Relaxed structures: Pt7Cu

In Pt7Cu, one Cu atom in 4 was replaced by Co or Ag. All runs used one cell of 32 atoms, in which the atoms and the lattice relaxed.

Pt7Cu (Fm-3m), relaxed in PBEsol:
{"group": "Fm-3m", "cell": {"a": 7.762}, "sites": [["Cu", "4b", 0, 0, 0.5], ["Pt", "4a", 0, 0, 0], ["Pt", "24d", 0, 0.25, 0.25]]}

Co substituting for Cu in Pt7Cu (Fm-3m), 1 in 4, spin-polarized, relaxed in PBEsol:
{"group": "Pm-3m", "cell": {"a": 7.762}, "sites": [["Co", "1b", 0.5, 0.5, 0.5], ["Cu", "3d", 0, 0, 0.5], ["Pt", "1a", 0, 0, 0], ["Pt", "3c", 0, 0.5, 0.5], ["Pt", "12i", 0, 0.2502, 0.2502], ["Pt", "12j", 0.2508, 0.2508, 0.5]]}

Ag substituting for Cu in Pt7Cu (Fm-3m), 1 in 4, relaxed in PBEsol:
{"group": "Pm-3m", "cell": {"a": 7.785}, "sites": [["Ag", "1b", 0.5, 0.5, 0.5], ["Cu", "3d", 0, 0, 0.5], ["Pt", "1a", 0, 0, 0], ["Pt", "3c", 0, 0.5, 0.5], ["Pt", "12i", 0, 0.2493, 0.2493], ["Pt", "12j", 0.2463, 0.2463, 0.5]]}
